Computed properties of Ge2MgSSe2 (P-3m1)

Ge2MgSSe2 was modelled from Pb2SnSSe2 (P-3m1; itself made from PbSe by substitution) by replacing Pb by Cd, then replacing Sn by Mg, then replacing Cd by Ge.

Method
PBEsol: plane-wave DFT (VASP), gave the structure
HSE06: hybrid DFT (VASP), at the PBEsol geometry
PET-MAD-S 1.6: machine-learned potential, relaxed for itself
r2SCAN: meta-GGA DFT (VASP), relaxed for itself

Computing times, on virtual CPUs of a shared Intel Xeon server
Method | k-points | One run
PBEsol (VASP) | 12×12×4 | 86 s on 1 CPU
r2SCAN (VASP) | 12×12×4 | 3.8 min on 1 CPU
SCAN+rVV10 (VASP) | 12×12×4 | 4.2 min on 2 CPUs
HSE06 (VASP) | 7×7×2 | 3.7 min on 16 CPUs
B1WC (VASP) | 5×5×2 | 3.7 min on 8 CPUs
PET-MAD-S 1.6 | n/a | under 1 s on 1 CPU
One run is the wall time to compute the 6-atom cell from scratch, at fixed geometry with those k-points, plus any analysis of its bands, orbitals and charges, which differs between methods. Semilocal runs correct the energies, forces and stresses of B1WC (VASP) for a coarse k-mesh, and a single run's time leaves them out.

The formation energy's elemental references include the S8 molecule.

Structure
The crystal is trigonal, P-3m1 (No. 164), with a = 3.882 Å, c = 9.424 Å. Its sites are S 1a (0, 0, 0); Se 2d (1/3, 2/3, 0.335); Mg 1b (0, 0, 1/2); Ge 2d (2/3, 1/3, 0.157). Mg has 6 Se at 2.73 Å; Ge has 3 S at 2.69 and 3 Se at 2.80 Å.

Stability
At 0 K, r2SCAN finds it unstable, with imaginary vibration at the zone centre (down to 72i cm⁻¹).

Properties
Band gap (eV): PBEsol gives 0.37, HSE06 gives 0.86, r2SCAN gives 0.69
Formation energy (eV/atom): PBEsol gives −0.560, PET-MAD-S 1.6 gives −0.571, r2SCAN gives −0.547
Volume per atom (Å³): PBEsol gives 20.50, PET-MAD-S 1.6 gives 21.21, r2SCAN gives 20.98
Bulk modulus (GPa): PBEsol gives 68, PET-MAD-S 1.6 gives 63, r2SCAN gives 66
Harmonic-mean electron mass (m_e): r2SCAN gives 0.181
Harmonic-mean hole mass (m_e): r2SCAN gives 0.18
Shear modulus (GPa): PBEsol gives 42, PET-MAD-S 1.6 gives 38, r2SCAN gives 42

In PBEsol the gap is direct; the valence edge is mainly Ge s, Se p and S p; the conduction edge is mainly Ge p and Se s.